Computed properties of ZrV6Fe2 (C2/m)

ZrV6Fe2 was modelled from TiV6Mn2 (C2/m) by replacing Ti by Zr, then replacing Mn by Fe.

The geometry is from r2SCAN (our DFT code, 500 eV cutoff) under symmetry constraints. Single-point runs followed with the hybrid HSE06 (our DFT code). Values from PBEsol (our DFT code) and the machine-learned potential SevenNet-l3i5 follow a separate relaxation.

Computing times, on virtual CPUs of a shared AMD EPYC server
Method | k-points | One run
r2SCAN (our DFT code) | 12×12×4 | 1.9 min on 1 CPU
r2SCAN (VASP) | 12×12×4 | not given
PBEsol (our DFT code) | 12×12×4 | 76 s on 1 CPU
MS-B86bl (VASP) | 12×12×4 | not given
r2SCAN (our DFT code, second run) | 12×12×4 | 80 s on 1 CPU
HSE06 (our DFT code) | 11×11×4 | 61 s on 8 CPUs
SevenNet-l3i5 | n/a | under 1 s on 1 CPU
One run is the wall time to compute the 9-atom cell from scratch, at fixed geometry with those k-points, plus any analysis of its bands, orbitals and charges, which differs between methods.

The properties listed below are for a state with no moment on Fe. HSE06 tends to make a metal's bands too wide and its moments too large, so a GGA is often nearer to measurement. The density of states is a broadened average over interpolated bands, and can be 20% or more from the value at the Fermi level itself.

Property | Method and value
Formation energy (eV/atom) | r2SCAN gives 0.055, PBEsol gives −0.070, SevenNet-l3i5 gives −0.100
Volume per atom (Å³) | r2SCAN gives 13.34, PBEsol gives 13.02, SevenNet-l3i5 gives 13.63
Bulk modulus (GPa) | PBEsol gives 199, SevenNet-l3i5 gives 148
Density of states within 0.4 eV of E_F (states/eV per atom) | r2SCAN gives 0.90, HSE06 gives 0.61, PBEsol gives 1.00
Shear modulus (GPa) | PBEsol gives 59, SevenNet-l3i5 gives 29
Debye temperature from elasticity (K) | PBEsol gives 409, SevenNet-l3i5 gives 291

It has no band gap in r2SCAN, and the states at the Fermi level are mainly V d. It has none in HSE06 either.

At 0 K, PBEsol finds no imaginary vibration at the zone centre. In r2SCAN it is unstable against its elements.

data_ZrV6Fe2
_symmetry_space_group_name_H-M 'C2/m'
_symmetry_Int_Tables_number 12
_cell_length_a 9.598
_cell_length_b 2.96
_cell_length_c 9.024
_cell_angle_alpha 90
_cell_angle_beta 110.52
_cell_angle_gamma 90
loop_
_atom_site_label
_atom_site_fract_x
_atom_site_fract_y
_atom_site_fract_z
Zr1 0 0 0
V1 0.0022 0 0.3363
V2 0.3243 0 0.1234
V3 0.3316 0 0.4428
Fe1 0.6725 0 0.2361